Relaxed structures: In4Al4P5Sb3

In In4Al4P5Sb3, one P atom in 10 (site 4 of 5) was replaced by Si, S or Ge. All runs used one cell of 32 atoms, in which the atoms and the lattice relaxed.

Si substituting for P (site 4 of 5) in In4Al4P5Sb3 (Pm), 1 in 10, relaxed in r2SCAN:
32
Lattice="0 8.2372 0 -8.4476 0 0.05 4.1533 -4.1186 11.947" pbc="T T T"
Al -0.088 4.15 0.049
Al -0.088 8.206 0.049
P 0.009 2.059 1.332
Sb -4.264 2.059 1.423
P -0.002 6.178 1.399
Sb -4.261 6.178 1.46
In -1.979 2.059 2.911
In -1.991 6.178 2.986
In -6.491 2.059 3.108
In -6.489 6.178 3.156
P -6.373 0.022 4.648
P -6.373 4.097 4.648
Sb -2.162 0.036 4.801
Sb -2.162 4.083 4.801
Al -4.494 0.003 6.115
Al -4.494 4.115 6.115
In 0.177 -0.048 6.33
In 0.177 4.167 6.33
P -4.433 -2.059 7.436
P -4.403 2.059 7.441
P 0.066 2.059 7.801
Si 0.028 -2.059 7.894
Al -2.32 -2.059 8.642
Al -2.244 2.059 8.65
Al 2.198 -2.059 9.039
Al 2.192 2.059 9.013
Sb -2.387 0.006 10.283
Sb -2.387 4.113 10.283
P 2.318 0.019 10.354
P 2.318 4.1 10.354
In 0.071 0.009 11.526
In 0.071 4.11 11.526

Si substituting for P (site 4 of 5) in In4Al4P5Sb3 (Pm), 1 in 10, relaxed in PBEsol:
32
Lattice="0 8.1981 0 -8.4217 0 0.0475 4.1438 -4.0991 11.8791" pbc="T T T"
Al -0.086 4.135 0.064
Al -0.086 8.163 0.064
P 0.011 2.05 1.33
Sb -4.252 2.05 1.406
Sb -4.245 6.149 1.442
P -0.003 6.149 1.41
In -1.975 2.05 2.895
In -1.991 6.149 2.983
In -6.473 2.05 3.08
In -6.464 6.149 3.131
P -6.358 0.023 4.609
P -6.358 4.077 4.609
Sb -2.145 0.042 4.793
Sb -2.145 4.057 4.793
Al -4.485 0.006 6.071
Al -4.485 4.093 6.071
In 0.195 -0.053 6.305
In 0.195 4.152 6.305
P -4.434 -2.05 7.38
P -4.393 2.05 7.391
P 0.076 2.05 7.76
Si 0.027 -2.05 7.874
Al -2.328 -2.05 8.568
Al -2.234 2.05 8.574
Al 2.202 -2.05 8.998
Al 2.193 2.05 8.966
Sb -2.386 0.006 10.216
Sb -2.386 4.093 10.216
P 2.323 0.019 10.299
P 2.323 4.08 10.299
In 0.073 0.007 11.438
In 0.073 4.092 11.438

S substituting for P (site 4 of 5) in In4Al4P5Sb3 (Pm), 1 in 10, relaxed in r2SCAN:
32
Lattice="0 8.3562 0 -8.5424 0 0.04 4.2124 -4.1781 11.6313" pbc="T T T"
Al -0.09 0.014 0.003
Al -0.09 4.164 0.003
P -0.009 2.089 1.311
P -0.003 6.267 1.281
Sb -4.292 6.267 1.404
Sb -4.261 2.089 1.451
In -1.982 6.267 2.884
In -6.561 2.089 3.011
In -1.961 2.089 2.956
In -6.57 6.267 3.003
P -6.445 -0.006 4.527
P -6.445 4.184 4.527
Sb -2.191 -0.033 4.711
Sb -2.191 4.211 4.711
Al -4.549 0.009 5.959
Al -4.549 4.169 5.959
In 0.17 0.081 6.144
In 0.17 4.097 6.144
P -4.51 -2.089 7.198
P -4.467 2.089 7.238
S 0.16 -2.089 7.645
P 0.077 2.089 7.713
Al -2.373 -2.089 8.333
Al -2.315 2.089 8.428
Al 2.291 -2.089 8.778
Al 2.254 2.089 8.795
Sb -2.376 -0.03 9.956
Sb -2.376 4.208 9.956
P 2.311 -0.013 10.055
P 2.311 4.191 10.055
In 0.063 -0.018 11.281
In 0.063 4.196 11.281

S substituting for P (site 4 of 5) in In4Al4P5Sb3 (Pm), 1 in 10, relaxed in PBEsol:
32
Lattice="0 8.3349 0 -8.5187 0 0.0353 4.2065 -4.1674 11.5299" pbc="T T T"
Al -0.088 0.019 0.008
Al -0.088 4.148 0.008
P -0.011 2.084 1.308
P 0.003 6.251 1.265
Sb -4.239 2.084 1.443
Sb -4.278 6.251 1.388
In -1.968 6.251 2.859
In -6.544 2.084 2.975
In -1.949 2.084 2.955
In -6.555 6.251 2.968
P -6.434 -0.005 4.47
P -6.434 4.173 4.47
Sb -2.177 -0.042 4.692
Sb -2.177 4.21 4.692
Al -4.546 0.009 5.899
Al -4.546 4.158 5.899
In 0.186 0.085 6.107
In 0.186 4.082 6.107
P -4.499 -2.084 7.121
P -4.459 2.084 7.163
S 0.161 -2.084 7.584
P 0.079 2.084 7.673
Al -2.334 -2.084 8.195
Al -2.311 2.084 8.335
Al 2.296 -2.084 8.713
Al 2.258 2.084 8.729
Sb -2.37 -0.044 9.846
Sb -2.37 4.211 9.846
P 2.306 -0.012 9.973
P 2.306 4.18 9.973
In 0.058 -0.02 11.172
In 0.058 4.187 11.172

Ge substituting for P (site 4 of 5) in In4Al4P5Sb3 (Pm), 1 in 10, relaxed in r2SCAN:
32
Lattice="0 8.2441 0 -8.456 0 0.0501 4.1575 -4.1221 11.9481" pbc="T T T"
Al -0.087 4.156 0.053
Al -0.087 8.21 0.053
P 0.008 2.061 1.331
Sb -4.265 2.061 1.417
P -0.004 6.183 1.405
Sb -4.263 6.183 1.456
In -1.982 2.061 2.909
In -1.996 6.183 2.988
In -6.494 2.061 3.1
In -6.492 6.183 3.153
P -6.375 0.023 4.643
P -6.375 4.099 4.643
Sb -2.167 0.037 4.797
Sb -2.167 4.085 4.797
Al -4.498 0.006 6.114
Al -4.498 4.116 6.114
In 0.177 -0.039 6.317
In 0.177 4.161 6.317
P -4.441 -2.061 7.433
P -4.408 2.061 7.441
P 0.067 2.061 7.802
Ge 0.024 -2.061 7.926
Al -2.247 2.061 8.65
Al -2.346 -2.061 8.657
Al 2.196 2.061 9.013
Al 2.22 -2.061 9.051
Sb -2.391 0.011 10.287
Sb -2.391 4.111 10.287
P 2.322 0.021 10.358
P 2.322 4.101 10.358
In 0.071 0.008 11.526
In 0.071 4.114 11.526

Ge substituting for P (site 4 of 5) in In4Al4P5Sb3 (Pm), 1 in 10, relaxed in PBEsol:
32
Lattice="0 8.2057 0 -8.4309 0 0.0475 4.1483 -4.1029 11.8804" pbc="T T T"
Al -0.086 4.143 0.069
Al -0.086 8.166 0.069
P 0.01 2.051 1.329
Sb -4.254 2.051 1.401
Sb -4.248 6.154 1.438
P -0.006 6.154 1.418
In -1.978 2.051 2.892
In -1.997 6.154 2.986
In -6.477 2.051 3.073
In -6.467 6.154 3.128
P -6.361 0.024 4.603
P -6.361 4.079 4.603
Sb -2.15 0.044 4.789
Sb -2.15 4.059 4.789
Al -4.49 0.009 6.068
Al -4.49 4.094 6.068
In 0.195 -0.045 6.292
In 0.195 4.148 6.292
P -4.444 -2.051 7.374
P -4.398 2.051 7.391
P 0.077 2.051 7.76
Ge 0.022 -2.051 7.911
Al -2.358 -2.051 8.585
Al -2.236 2.051 8.572
Al 2.227 -2.051 9.011
Al 2.197 2.051 8.965
Sb -2.391 0.013 10.221
Sb -2.391 4.09 10.221
P 2.328 0.022 10.303
P 2.328 4.081 10.303
In 0.073 0.006 11.438
In 0.073 4.097 11.438
